Relaxed structures: TiAu4

In TiAu4, every Ti atom was replaced by Cr, Mn or Nb. Each began in the structure of TiAu4, and the atoms and the lattice relaxed within its symmetry.

CrAu4 (I4/m), spin-polarized, not the ground state, relaxed in HISS (our DFT code):
{"group": "I4/m", "cell": {"a": 6.519, "c": 4.084}, "sites": [["Au", "8h", 0.1012, 0.701, 0.5], ["Cr", "2a", 0, 0, 0]]}

CrAu4 (I4/m), spin-polarized, not the ground state, relaxed in HSE06 (our DFT code):
{"group": "I4/m", "cell": {"a": 6.513, "c": 4.082}, "sites": [["Au", "8h", 0.1016, 0.7017, 0.5], ["Cr", "2a", 0, 0, 0]]}

MnAu4 (I4/m), spin-polarized, relaxed in r2SCAN (our DFT code):
{"group": "I4/m", "cell": {"a": 6.521, "c": 4.007}, "sites": [["Au", "8h", 0.1016, 0.7045, 0.5], ["Mn", "2a", 0, 0, 0]]}

MnAu4 (I4/m), spin-polarized, relaxed in HISS (our DFT code):
{"group": "I4/m", "cell": {"a": 6.518, "c": 4.072}, "sites": [["Au", "8h", 0.1017, 0.7021, 0.5], ["Mn", "2a", 0, 0, 0]]}

MnAu4 (I4/m), spin-polarized, relaxed in HSE06 (our DFT code):
{"group": "I4/m", "cell": {"a": 6.523, "c": 4.059}, "sites": [["Au", "8h", 0.1017, 0.7028, 0.5], ["Mn", "2a", 0, 0, 0]]}

NbAu4 (I4/m), relaxed in LDA (VASP):
{"group": "I4/m", "cell": {"a": 6.346, "c": 4.13}, "sites": [["Au", "8h", 0.1042, 0.7036, 0.5], ["Nb", "2a", 0, 0, 0]]}

NbAu4 (I4/m), relaxed in HISS (our DFT code):
{"group": "I4/m", "cell": {"a": 6.356, "c": 4.259}, "sites": [["Au", "8h", 0.104, 0.704, 0.5], ["Nb", "2a", 0, 0, 0]]}

MnAu4 (I4/m), held on the lattice of TiAu4, spin-polarized, relaxed in r2SCAN (our DFT code):
{"group": "I4/m", "cell": {"a": 6.531, "c": 3.975}, "sites": [["Au", "8h", 0.1012, 0.7047, 0.5], ["Mn", "2a", 0, 0, 0]]}

MnAu4 (I4/m), held on the lattice of TiAu4, spin-polarized, relaxed in PBEsol (our DFT code):
{"group": "I4/m", "cell": {"a": 6.472, "c": 3.945}, "sites": [["Au", "8h", 0.1013, 0.7049, 0.5], ["Mn", "2a", 0, 0, 0]]}

MnAu4 (I4/m), held on the lattice of TiAu4, spin-polarized, relaxed in HISS (our DFT code):
{"group": "I4/m", "cell": {"a": 6.523, "c": 3.944}, "sites": [["Au", "8h", 0.1009, 0.7029, 0.5], ["Mn", "2a", 0, 0, 0]]}

MnAu4 (I4/m), held on the lattice of TiAu4, spin-polarized, relaxed in HSE06 (our DFT code):
{"group": "I4/m", "cell": {"a": 6.556, "c": 3.932}, "sites": [["Au", "8h", 0.1007, 0.7037, 0.5], ["Mn", "2a", 0, 0, 0]]}
